Relaxed structures: TaPtCu4

In TaPtCu4, one Cu atom in 16 was replaced by Ni, Zn or Pd. All runs used one cell of 24 atoms, in which the atoms and the lattice relaxed.

TaPtCu4 (F-43m), relaxed in SOGGA (VASP):
{"group": "F-43m", "cell": {"a": 6.697}, "sites": [["Cu", "16e", 0.1249, 0.1249, 0.6249], ["Pt", "4c", 0.25, 0.25, 0.25], ["Ta", "4a", 0, 0, 0]]}

TaPtCu4 (F-43m), relaxed in r2SCAN+rVV10 (our DFT code):
{"group": "F-43m", "cell": {"a": 6.716}, "sites": [["Cu", "16e", 0.1249, 0.1249, 0.6249], ["Pt", "4c", 0.25, 0.25, 0.25], ["Ta", "4a", 0, 0, 0]]}

Ni substituting for Cu in TaPtCu4 (F-43m), 1 in 16, relaxed in r2SCAN (our DFT code):
{"group": "R3m", "cell": {"a": 9.523, "c": 11.661}, "sites": [["Cu", "9b", 0.0832, 0.1664, 0.7929], ["Cu", "9b", 0.1654, 0.0827, 0.4583], ["Cu", "9b", 0.1678, 0.3357, 0.9584], ["Cu", "18c", 0.0002, 0.2507, 0.1248], ["Ni", "3a", 0, 0, 0.6259], ["Pt", "3a", 0, 0, 0.2461], ["Pt", "9b", 0.1669, 0.3337, 0.5836], ["Ta", "3a", 0, 0, 0.0014], ["Ta", "9b", 0.1708, 0.3416, 0.3327]]}

Ni substituting for Cu in TaPtCu4 (F-43m), 1 in 16, relaxed in PBEsol (our DFT code):
{"group": "R3m", "cell": {"a": 9.489, "c": 11.613}, "sites": [["Cu", "9b", 0.0832, 0.1665, 0.7928], ["Cu", "9b", 0.1656, 0.0828, 0.4583], ["Cu", "9b", 0.1677, 0.3355, 0.9584], ["Cu", "18c", 0.0002, 0.2506, 0.1248], ["Ni", "3a", 0, 0, 0.6258], ["Pt", "3a", 0, 0, 0.2465], ["Pt", "9b", 0.1668, 0.3336, 0.5836], ["Ta", "3a", 0, 0, 0.0014], ["Ta", "9b", 0.1705, 0.341, 0.3328]]}

Ni substituting for Cu in TaPtCu4 (F-43m), 1 in 16, relaxed in SOGGA (VASP):
{"group": "R3m", "cell": {"a": 9.462, "c": 11.581}, "sites": [["Cu", "9b", 0.0832, 0.1665, 0.7926], ["Cu", "9b", 0.1656, 0.0828, 0.4584], ["Cu", "9b", 0.1676, 0.3352, 0.9583], ["Cu", "18c", 0.0001, 0.2506, 0.1249], ["Ni", "3a", 0, 0, 0.6257], ["Pt", "3a", 0, 0, 0.2468], ["Pt", "9b", 0.1668, 0.3336, 0.5836], ["Ta", "3a", 0, 0, 0.0013], ["Ta", "9b", 0.1703, 0.3405, 0.3328]]}

Ni substituting for Cu in TaPtCu4 (F-43m), 1 in 16, relaxed in r2SCAN+rVV10 (our DFT code):
{"group": "R3m", "cell": {"a": 9.489, "c": 11.619}, "sites": [["Cu", "9b", 0.0832, 0.1665, 0.7928], ["Cu", "9b", 0.1655, 0.0827, 0.4583], ["Cu", "9b", 0.1677, 0.3355, 0.9584], ["Cu", "18c", 0.0002, 0.2506, 0.1249], ["Ni", "3a", 0, 0, 0.6258], ["Pt", "3a", 0, 0, 0.2465], ["Pt", "9b", 0.1669, 0.3338, 0.5835], ["Ta", "3a", 0, 0, 0.0013], ["Ta", "9b", 0.1706, 0.3411, 0.3327]]}

Ni substituting for Cu in TaPtCu4 (F-43m), 1 in 16, relaxed in HSE06 (our DFT code):
{"group": "R3m", "cell": {"a": 9.558, "c": 11.729}, "sites": [["Cu", "9b", 0.0053, 0.5027, 0.3754], ["Cu", "9b", 0.0823, 0.1645, 0.5416], ["Cu", "9b", 0.1662, 0.0831, 0.2053], ["Cu", "18c", 0.0822, 0.4153, 0.5425], ["Ni", "3a", 0, 0, 0.3726], ["Pt", "3a", 0, 0, 0.7581], ["Pt", "9b", 0.1671, 0.3342, 0.082], ["Ta", "3a", 0, 0, 0.9983], ["Ta", "9b", 0.0137, 0.5069, 0.0009]]}

Zn substituting for Cu in TaPtCu4 (F-43m), 1 in 16, relaxed in r2SCAN (our DFT code):
{"group": "R3m", "cell": {"a": 9.553, "c": 11.686}, "sites": [["Cu", "9b", 0.0018, 0.5009, 0.6249], ["Cu", "9b", 0.0835, 0.167, 0.7911], ["Cu", "9b", 0.1678, 0.0839, 0.4585], ["Cu", "18c", 0.0839, 0.4169, 0.7917], ["Pt", "3a", 0, 0, 0.252], ["Pt", "9b", 0.1669, 0.3339, 0.5826], ["Ta", "3a", 0, 0, 0.9995], ["Ta", "9b", 0.0071, 0.5035, 0.0008], ["Zn", "3a", 0, 0, 0.6242]]}

Zn substituting for Cu in TaPtCu4 (F-43m), 1 in 16, relaxed in PBEsol (our DFT code):
{"group": "R3m", "cell": {"a": 9.517, "c": 11.641}, "sites": [["Cu", "9b", 0.0017, 0.5008, 0.625], ["Cu", "9b", 0.0835, 0.1671, 0.7911], ["Cu", "9b", 0.1678, 0.0839, 0.4585], ["Cu", "18c", 0.0838, 0.4169, 0.7917], ["Pt", "3a", 0, 0, 0.2517], ["Pt", "9b", 0.167, 0.3341, 0.5826], ["Ta", "3a", 0, 0, 0.9995], ["Ta", "9b", 0.007, 0.5035, 0.0008], ["Zn", "3a", 0, 0, 0.6242]]}

Zn substituting for Cu in TaPtCu4 (F-43m), 1 in 16, relaxed in SOGGA (VASP):
{"group": "R3m", "cell": {"a": 9.49, "c": 11.611}, "sites": [["Cu", "9b", 0.0015, 0.5008, 0.6249], ["Cu", "9b", 0.0835, 0.1671, 0.7913], ["Cu", "9b", 0.1677, 0.0838, 0.4584], ["Cu", "18c", 0.0838, 0.4168, 0.7917], ["Pt", "3a", 0, 0, 0.2516], ["Pt", "9b", 0.167, 0.334, 0.5827], ["Ta", "3a", 0, 0, 0.9996], ["Ta", "9b", 0.0066, 0.5033, 0.0007], ["Zn", "3a", 0, 0, 0.6243]]}

Zn substituting for Cu in TaPtCu4 (F-43m), 1 in 16, relaxed in r2SCAN+rVV10 (our DFT code):
{"group": "R3m", "cell": {"a": 9.518, "c": 11.644}, "sites": [["Cu", "9b", 0.0017, 0.5008, 0.6249], ["Cu", "9b", 0.0835, 0.167, 0.7912], ["Cu", "9b", 0.1678, 0.0839, 0.4585], ["Cu", "18c", 0.0838, 0.4169, 0.7917], ["Pt", "3a", 0, 0, 0.2517], ["Pt", "9b", 0.1669, 0.3337, 0.5827], ["Ta", "3a", 0, 0, 0.9996], ["Ta", "9b", 0.0068, 0.5034, 0.0008], ["Zn", "3a", 0, 0, 0.6242]]}

Zn substituting for Cu in TaPtCu4 (F-43m), 1 in 16, relaxed in HSE06 (our DFT code):
{"group": "R3m", "cell": {"a": 9.59, "c": 11.738}, "sites": [["Cu", "9b", 0.0022, 0.5011, 0.6249], ["Cu", "9b", 0.0836, 0.1671, 0.7911], ["Cu", "9b", 0.1679, 0.0839, 0.4585], ["Cu", "18c", 0.0841, 0.417, 0.7918], ["Pt", "3a", 0, 0, 0.2529], ["Pt", "9b", 0.1668, 0.3336, 0.5822], ["Ta", "3a", 0, 0, 0.9994], ["Ta", "9b", 0.0076, 0.5038, 0.0009], ["Zn", "3a", 0, 0, 0.624]]}

Pd substituting for Cu in TaPtCu4 (F-43m), 1 in 16, relaxed in r2SCAN (our DFT code):
{"group": "R3m", "cell": {"a": 9.56, "c": 11.778}, "sites": [["Cu", "9b", 0.002, 0.501, 0.3748], ["Cu", "9b", 0.0835, 0.1669, 0.5467], ["Cu", "9b", 0.1682, 0.0841, 0.2031], ["Cu", "18c", 0.0827, 0.4157, 0.5414], ["Pd", "3a", 0, 0, 0.3748], ["Pt", "3a", 0, 0, 0.7549], ["Pt", "9b", 0.0072, 0.5036, 0.7497], ["Ta", "3a", 0, 0, 0.9973], ["Ta", "9b", 0.0031, 0.5015, 0.0007]]}

Pd substituting for Cu in TaPtCu4 (F-43m), 1 in 16, relaxed in PBEsol (our DFT code):
{"group": "R3m", "cell": {"a": 9.524, "c": 11.729}, "sites": [["Cu", "9b", 0.0019, 0.5009, 0.3748], ["Cu", "9b", 0.0835, 0.1669, 0.5467], ["Cu", "9b", 0.1681, 0.084, 0.203], ["Cu", "18c", 0.0828, 0.4158, 0.5415], ["Pd", "3a", 0, 0, 0.3748], ["Pt", "3a", 0, 0, 0.7547], ["Pt", "9b", 0.0065, 0.5032, 0.7498], ["Ta", "3a", 0, 0, 0.9972], ["Ta", "9b", 0.0032, 0.5016, 0.0006]]}

Pd substituting for Cu in TaPtCu4 (F-43m), 1 in 16, relaxed in SOGGA (VASP):
{"group": "R3m", "cell": {"a": 9.498, "c": 11.696}, "sites": [["Cu", "9b", 0.0018, 0.5009, 0.3748], ["Cu", "9b", 0.0835, 0.167, 0.5464], ["Cu", "9b", 0.1681, 0.084, 0.2032], ["Cu", "18c", 0.0829, 0.4159, 0.5415], ["Pd", "3a", 0, 0, 0.3748], ["Pt", "3a", 0, 0, 0.7544], ["Pt", "9b", 0.0061, 0.5031, 0.7499], ["Ta", "3a", 0, 0, 0.9973], ["Ta", "9b", 0.0032, 0.5016, 0.0006]]}

Pd substituting for Cu in TaPtCu4 (F-43m), 1 in 16, relaxed in r2SCAN+rVV10 (our DFT code):
{"group": "R3m", "cell": {"a": 9.527, "c": 11.735}, "sites": [["Cu", "9b", 0.0019, 0.5009, 0.3748], ["Cu", "9b", 0.0835, 0.167, 0.5467], ["Cu", "9b", 0.1682, 0.0841, 0.2031], ["Cu", "18c", 0.0828, 0.4158, 0.5414], ["Pd", "3a", 0, 0, 0.3748], ["Pt", "3a", 0, 0, 0.7546], ["Pt", "9b", 0.0069, 0.5034, 0.7498], ["Ta", "3a", 0, 0, 0.9973], ["Ta", "9b", 0.0029, 0.5014, 0.0006]]}

Pd substituting for Cu in TaPtCu4 (F-43m), 1 in 16, relaxed in HSE06 (our DFT code):
{"group": "R3m", "cell": {"a": 9.59, "c": 11.846}, "sites": [["Cu", "9b", 0.0034, 0.5017, 0.375], ["Cu", "9b", 0.0832, 0.1664, 0.5464], ["Cu", "9b", 0.1681, 0.0841, 0.2024], ["Cu", "18c", 0.0823, 0.4153, 0.5417], ["Pd", "3a", 0, 0, 0.3743], ["Pt", "3a", 0, 0, 0.7569], ["Pt", "9b", 0.0067, 0.5034, 0.7489], ["Ta", "3a", 0, 0, 0.9965], ["Ta", "9b", 0.0049, 0.5025, 0.0014]]}
